Relaxed structures: CaEu

Films of CaEu with (11-20) faces were cut to different thicknesses. Each has the bulk's composition, and bare surfaces. The in-plane lattice was held at the bulk's, and all atoms relaxed.

CaEu (P-6m2), spin-polarized, relaxed in r2SCAN:
{"group": "P-6m2", "cell": {"a": 3.927, "c": 6.572}, "sites": [["Ca", "1a", 0, 0, 0], ["Eu", "1f", "2/3", "1/3", 0.5]]}

The (11-20) surface of CaEu (P-6m2), 5.8 Å film, spin-polarized, relaxed in PBE:
6
Lattice="6.7291 0 0 0 6.4659 0 0 0 16.8856" pbc="T T F"
Eu 1.685 3.233 6.433
Ca 5.044 0 6.489
Ca 1.679 0 8.443
Eu 5.05 3.233 8.443
Ca 5.044 0 10.396
Eu 1.685 3.233 10.453

The (11-20) surface of CaEu (P-6m2), 7.8 Å film, spin-polarized, relaxed in PBE:
8
Lattice="6.7291 0 0 0 6.4659 0 0 0 18.8284" pbc="T T F"
Eu 1.923 3.233 6.355
Ca 4.81 0 6.454
Ca 1.391 0 8.478
Eu 5.335 3.233 8.507
Ca 4.755 0 10.35
Eu 1.97 3.233 10.322
Ca 1.446 0 12.375
Eu 5.287 3.233 12.473

The (11-20) surface of CaEu (P-6m2), 9.7 Å film, spin-polarized, relaxed in PBE:
10
Lattice="6.7291 0 0 0 6.4659 0 0 0 20.7713" pbc="T T F"
Eu 1.983 3.233 6.334
Ca 4.75 0 6.433
Ca 1.317 0 8.432
Eu 5.402 3.233 8.443
Ca 4.665 0 10.386
Eu 2.076 3.233 10.386
Ca 1.317 0 12.339
Eu 5.402 3.233 12.329
Ca 4.75 0 14.338
Eu 1.983 3.233 14.437

The (11-20) surface of CaEu (P-6m2), 11.7 Å film, spin-polarized, relaxed in PBE:
12
Lattice="6.7291 0 0 0 6.4659 0 0 0 22.7141" pbc="T T F"
Eu 2.011 3.233 6.365
Ca 4.714 0 6.473
Ca 1.267 0 8.443
Eu 5.447 3.233 8.459
Eu 2.145 3.233 10.317
Ca 4.604 0 10.355
Ca 1.239 0 12.359
Eu 5.509 3.233 12.397
Ca 4.632 0 14.271
Eu 2.082 3.233 14.256
Ca 1.349 0 16.241
Eu 5.375 3.233 16.349

The (11-20) surface of CaEu (P-6m2), 11.7 Å film, spin-polarized, relaxed in r2SCAN:
12
Lattice="6.8013 0 0 0 6.5718 0 0 0 22.7141" pbc="T T F"
Ca 4.715 0 6.513
Eu 2.01 3.286 6.458
Ca 1.246 0 8.415
Eu 5.6 3.286 8.465
Eu 2.221 3.286 10.293
Ca 4.613 0 10.378
Ca 1.212 0 12.336
Eu 5.621 3.286 12.421
Eu 2.199 3.286 14.249
Ca 4.646 0 14.299
Ca 1.315 0 16.201
Eu 5.41 3.286 16.256
